La2Zr2SiO9 (C2/m)

La2Zr2SiO9 was built from La2Ti2SiO9 (C2/m) by replacing Ti by Zr.

We optimised the atoms and lattice with plane-wave r2SCAN in VASP, keeping the symmetry. We then ran G0W0@r2SCAN (VASP) on the result. For comparison we relaxed it with PBEsol (VASP).

Computing times, on virtual CPUs of a shared Intel Xeon server
Method | k-points | One run
r2SCAN (VASP) | 4×4×3 | 9.3 min on 16 CPUs
PBEsol (VASP) | 4×4×3 | 4.3 min on 12 CPUs
HSE06 (VASP) | 2×2×2 | 29 min on 16 CPUs
G0W0@r2SCAN (VASP) | 2×2×2 | 32 min on 16 CPUs
evGW@r2SCAN (VASP) | 2×2×1 | 34 min on 16 CPUs
One run is the wall time to compute the 28-atom cell from scratch, at fixed geometry with those k-points, plus any analysis of its bands, orbitals and charges, which differs between methods.

The G0W0@r2SCAN gap is rough, as its basis and k-mesh aren't fully converged.

data_La2Zr2SiO9
_symmetry_space_group_name_H-M 'C2/m'
_symmetry_Int_Tables_number 12
_cell_length_a 17.457
_cell_length_b 6.103
_cell_length_c 7.803
_cell_angle_alpha 90
_cell_angle_beta 111.3
_cell_angle_gamma 90
loop_
_atom_site_label
_atom_site_fract_x
_atom_site_fract_y
_atom_site_fract_z
O1 0 0.2707 0.5
O2 0.0223 0 0.1882
O3 0.7615 0 0.1163
O4 0.3452 0 0.2341
O5 0.5268 0 0.1894
O6 0.1237 0.272 0.0218
O7 0.1673 0.2488 0.4939
Si1 0.3329 0 0.017
Zr1 0 0.2456 0
Zr2 0.4145 0 0.536
La1 0.1083 0 0.6895
La2 0.209 0 0.3104

Zr has 6 O at 2.01 to 2.22 Å; Si has 4 O at 1.60 to 1.66 Å.

Property | Method and value
Band gap (eV) | r2SCAN gives 4.34, G0W0@r2SCAN gives 5.99, PBEsol gives 3.75
Formation energy (eV/atom) | r2SCAN gives −3.652, PBEsol gives −3.414
Volume per atom (Å³) | r2SCAN gives 13.83, PBEsol gives 13.60
Harmonic-mean electron mass (m_e) | r2SCAN gives 1.257, PBEsol gives 1.178

In r2SCAN the gap is direct; the valence edge is mainly O p; the conduction edge is mainly Zr d. evGW@r2SCAN tends to overestimate gaps. The self-consistent evGW@r2SCAN in the program VASP gives a band gap of 6.75 eV.